Crystal record: Hf4Pt7Ge6 (Im-3m)

This crystal was derived from Hf4Co7Ge6 (Im-3m) by replacing Co by Pt.

PBE: plane-wave DFT (VASP), gave the structure
PET-OMat-S: machine-learned potential, relaxed for itself

Computing times, on virtual CPUs of a shared server
Method | k-points | One run
PBE (VASP) | 5×5×5 | 2.8 min on 4 CPUs
r2SCAN (VASP) | 5×5×5 | 8.1 min on 4 CPUs
PET-OMat-S | n/a | under 1 s on 1 CPU
One run is the wall time to compute the 17-atom cell from scratch, at fixed geometry with those k-points, plus any analysis of its bands, orbitals and charges, which differs between methods.

A machine-learned potential finds that this structure, once disturbed, distorts and gains at least 40 meV per atom.

The crystal is cubic (Im-3m). Its primitive cell in extended XYZ format, in Å:
17
Lattice="4.17 -4.17 4.17 -4.17 4.17 4.17 -4.17 -4.17 -4.17" pbc="T T T"
Pt 0 -4.17 2.085
Pt 0 -2.085 4.17
Pt -2.085 -4.17 0
Pt -4.17 -2.085 0
Pt -4.17 0 2.085
Pt -2.085 0 4.17
Pt 0 0 0
Ge 0 0 5.761
Ge 0 -2.579 0
Ge -2.579 0 0
Ge 0 0 2.579
Ge 0 -5.761 0
Ge -5.761 0 0
Hf -2.085 -2.085 -2.085
Hf -2.085 2.085 2.085
Hf 2.085 -2.085 2.085
Hf -2.085 -2.085 2.085

Formation energy (eV/atom): PBE gives −0.631, PET-OMat-S gives −0.643
Volume per atom (Å³): PBE gives 17.06, PET-OMat-S gives 17.05
Bulk modulus (GPa): PET-OMat-S gives 159

It has no band gap in PBE.

At 0 K, PET-OMat-S finds it unstable, with imaginary vibration at the zone centre (down to 73i cm⁻¹).